Relaxed structures: Ta3NbFe4Co4Ga4

Hydrostatic pressure was applied to Ta3NbFe4Co4Ga4. The atoms and the lattice relaxed at each pressure.

Ta3NbFe4Co4Ga4 (P-43m), at 2 GPa, spin-polarized, relaxed in PBEsol (VASP):
{"group": "P-43m", "cell": {"a": 5.844}, "sites": [["Co", "4e", 0.2496, 0.2496, 0.7504], ["Fe", "4e", 0.2501, 0.2501, 0.2501], ["Ga", "1a", 0, 0, 0], ["Ga", "3c", 0, 0.5, 0.5], ["Nb", "1b", 0.5, 0.5, 0.5], ["Ta", "3d", 0, 0, 0.5]]}

Ta3NbFe4Co4Ga4 (P-43m), at 4 GPa, spin-polarized, relaxed in PBEsol (VASP):
{"group": "P-43m", "cell": {"a": 5.828}, "sites": [["Co", "4e", 0.2496, 0.2496, 0.7504], ["Fe", "4e", 0.2502, 0.2502, 0.2502], ["Ga", "1a", 0, 0, 0], ["Ga", "3c", 0, 0.5, 0.5], ["Nb", "1b", 0.5, 0.5, 0.5], ["Ta", "3d", 0, 0, 0.5]]}

Ta3NbFe4Co4Ga4 (P-43m), at 6 GPa, spin-polarized, relaxed in PBEsol (VASP):
{"group": "P-43m", "cell": {"a": 5.813}, "sites": [["Co", "4e", 0.2497, 0.2497, 0.7503], ["Fe", "4e", 0.2502, 0.2502, 0.2502], ["Ga", "1a", 0, 0, 0], ["Ga", "3c", 0, 0.5, 0.5], ["Nb", "1b", 0.5, 0.5, 0.5], ["Ta", "3d", 0, 0, 0.5]]}
